Computed properties of CaAlP2O8 (P-3m1)

This crystal was derived from BaAlP2O8 (P-3m1) by replacing Ba by Ca.

Method
Structure relaxed by r2SCAN in our DFT code. Relaxed separately: the hybrid HSE06 (our DFT code) and PBEsol (our DFT code).

Computing times, on virtual CPUs of a shared AMD EPYC server
Method | k-points | One run
r2SCAN (our DFT code) | 7×7×4 | 25 s on 1 CPU
PBEsol (our DFT code) | 7×7×4 | 16 s on 1 CPU
r2SCAN+D3(BJ) (GPAW) | 7×7×4 | not given
OFR2 (VASP) | 7×7×4 | not given
HSE06 (our DFT code) | 7×7×4 | 32 s on 4 CPUs
HISS (our DFT code) | 7×7×4 | 33 s on 4 CPUs
One run is the wall time to compute the 12-atom cell from scratch, at fixed geometry with those k-points, plus any analysis of its bands, orbitals and charges, which differs between methods.

A machine-learned potential finds that this structure, once disturbed, distorts and gains at least 27 meV per atom. The formation energy's elemental references include orthorhombic P. HSE06 tends to make a metal's bands too wide and its moments too large, so a GGA is often nearer to measurement. The density of states is a broadened average over interpolated bands, and can be 20% or more from the value at the Fermi level itself. A review of the runs doubts the band gap and density of states, as a missing or small moment may come from starting with too little spin, or none.

Structure
The crystal is trigonal (P-3m1). Its primitive cell in extended XYZ format, in Å:
12
Lattice="5.0273 0 0 -2.5136 4.3538 0 0 0 6.44" pbc="T T T"
O 0 2.903 0.052
O 2.514 1.451 6.388
O -1.254 3.627 2.062
O 3.768 0.727 4.378
O 0 1.454 2.062
O 2.514 2.9 4.378
O 1.254 3.627 2.062
O 1.259 0.727 4.378
Al 0 0 3.22
P 0 2.903 1.577
P 2.514 1.451 4.863
Ca 0 0 0

Properties
Property | r2SCAN | HSE06 | PBEsol
Formation energy (eV/atom) | −2.680 | −2.503 | −2.542
Volume per atom (Å³) | 11.75 | 11.86 | 11.78
Bulk modulus (GPa) | n/a | n/a | 97
Density of states within 0.4 eV of E_F (states/eV per atom) | 0.49 | 0.41 | 0.49
Shear modulus (GPa) | n/a | n/a | 36
Debye temperature from elasticity (K) | n/a | n/a | 507

It has no band gap in r2SCAN, and the states at the Fermi level are mainly O p. It has none in HSE06 or HISS either.

Stability
At 0 K, r2SCAN finds it unstable, with imaginary vibration at the zone centre (down to 51i cm⁻¹).